Relaxed structures: CaFeSi2O6

A uniaxial stress strained CaFeSi2O6 along [001]. Positive strain is tensile. The atoms and the rest of the lattice relaxed, so that the only stress is the imposed one.

CaFeSi2O6 (C2/c), -0.75% uniaxial strain along [001], spin-polarized, relaxed in PBEsol (VASP):
{"group": "C2/c", "cell": {"a": 9.94, "b": 8.856, "c": 5.143, "beta": 103.46}, "sites": [["Ca", "4e", 0, 0.304, 0.75], ["Fe", "4e", 0, 0.0799, 0.25], ["O", "8f", 0.1219, 0.0952, 0.6541], ["O", "8f", 0.1341, 0.2465, 0.1718], ["O", "8f", 0.1481, 0.4759, 0.5165], ["Si", "8f", 0.211, 0.4025, 0.2692]]}

CaFeSi2O6 (C2/c), -1.5% uniaxial strain along [001], spin-polarized, relaxed in PBEsol (VASP):
{"group": "C2/c", "cell": {"a": 9.943, "b": 8.875, "c": 5.104, "beta": 103.13}, "sites": [["Ca", "4e", 0, 0.3045, 0.75], ["Fe", "4e", 0, 0.0797, 0.25], ["O", "8f", 0.122, 0.0952, 0.6545], ["O", "8f", 0.1343, 0.2468, 0.1721], ["O", "8f", 0.1481, 0.4749, 0.5201], ["Si", "8f", 0.2112, 0.4022, 0.2705]]}

CaFeSi2O6 (C2/c), -2.25% uniaxial strain along [001], spin-polarized, relaxed in PBEsol (VASP):
{"group": "C2/c", "cell": {"a": 9.947, "b": 8.897, "c": 5.065, "beta": 102.79}, "sites": [["Ca", "4e", 0, 0.3047, 0.75], ["Fe", "4e", 0, 0.0794, 0.25], ["O", "8f", 0.1221, 0.0952, 0.6549], ["O", "8f", 0.1345, 0.2471, 0.1726], ["O", "8f", 0.1482, 0.4737, 0.5241], ["Si", "8f", 0.2113, 0.4019, 0.272]]}

CaFeSi2O6 (C2/c), -2.25% uniaxial strain along [001], other dimensions held, spin-polarized, relaxed in PBEsol (VASP):
{"group": "C2/c", "cell": {"a": 9.924, "b": 8.839, "c": 5.065, "beta": 103.5}, "sites": [["Ca", "4e", 0, 0.3055, 0.75], ["Fe", "4e", 0, 0.0789, 0.25], ["O", "8f", 0.1217, 0.0958, 0.6546], ["O", "8f", 0.135, 0.2452, 0.1727], ["O", "8f", 0.1473, 0.4746, 0.5204], ["Si", "8f", 0.2113, 0.4015, 0.2716]]}
